Trigonal Sn2Ga2O5 from first principles

This crystal was derived from Ge2Ga2O5 (P-3m1; itself made from Ge2Sb2Te5 by substitution) by replacing Ge by Sn.

VASP relaxed the cell in rev-vdW-DF2, with PBE PAW potentials (O, Ga_d, Sn_d), a 520 eV cutoff, Gaussian smearing of 0.1 eV.

Computing times, on virtual CPUs of a shared server
Method | k-points | One run
rev-vdW-DF2 (VASP) | 11×11×3 | 3.9 min on 1 CPU
One run is the wall time to compute the 9-atom cell from scratch, at fixed geometry with those k-points, plus any analysis of its bands, orbitals and charges, which differs between methods.

A machine-learned potential finds that this structure, once disturbed, distorts and gains at least 211 meV per atom. The density of states is a broadened average over interpolated bands, and can be 20% or more from the value at the Fermi level itself. The orbitals' densities at the program's own Fermi level add up to more than the rev-vdW-DF2 density of states. Two such values in three are over 10% too low, and some by half.

Method | Formation energy (eV/atom) | Volume per atom (Å³) | Density of states at E_F (states/eV per atom)
rev-vdW-DF2 | −1.370 | 12.82 | 0.14

It has no band gap in rev-vdW-DF2, and the states at the Fermi level are mainly O p and Sn s.

{"space_group": "P-3m1 (No. 164)", "abc_angstrom": [3.132, 3.132, 13.581], "angles": [90, 90, 120], "sites": [["O", "1a", 0, 0, 0], ["O", "2d", 0.3333, 0.6667, 0.2518], ["O", "2d", 0.6667, 0.3333, 0.4016], ["Ga", "2c", 0, 0, 0.3512], ["Sn", "2d", 0.6667, 0.3333, 0.1241]]}